Computed properties of Ta4Re3 (I4/mmm)

Ta4Re3 was built from Ta4Mo3 (I4/mmm) by replacing Mo by Re.

Method
Structure relaxed by r2SCAN in the program VASP. Relaxed separately: PBEsol (VASP) and the machine-learned potential PET-OMat-S.

Computing times, on virtual CPUs of a shared AMD EPYC server
Method | k-points | One run
r2SCAN (VASP) | 11×11×11 | 4.8 min on 4 CPUs
PBEsol (VASP) | 11×11×11 | 3.9 min on 2 CPUs
MS-B86bl (VASP) | 11×11×11 | 6.9 min on 2 CPUs
PET-OMat-S | n/a | under 1 s on 1 CPU
One run is the wall time to compute the 7-atom cell from scratch, at fixed geometry with those k-points, plus any analysis of its bands, orbitals and charges, which differs between methods.

The density of states is a broadened average over interpolated bands, and can be 20% or more from the value at the Fermi level itself.

Structure
The crystal is tetragonal (I4/mmm). Its primitive cell in extended XYZ format, in Å:
7
Lattice="0 0 3.1947 -3.1947 0 0 1.5973 -11.2897 1.5973" pbc="T T T"
Re 0 0 0
Re -1.597 -8.092 1.597
Re 0 -3.197 3.195
Ta -1.597 -4.758 1.597
Ta 0 -6.531 3.195
Ta -1.597 -1.591 1.597
Ta 0 -9.699 3.195

Properties
Method | Formation energy (eV/atom) | Volume per atom (Å³) | Bulk modulus (GPa) | Density of states at E_F (states/eV per atom)
r2SCAN | −0.480 | 16.46 | n/a | 0.19
PBEsol | −0.393 | 16.19 | n/a | 0.21
PET-OMat-S | −0.399 | 16.69 | 263 | n/a

It has no band gap in r2SCAN, and the states at the Fermi level are mainly Ta d and Re d.

Stability
At 0 K, PET-OMat-S finds no imaginary vibration in a supercell of 28 atoms.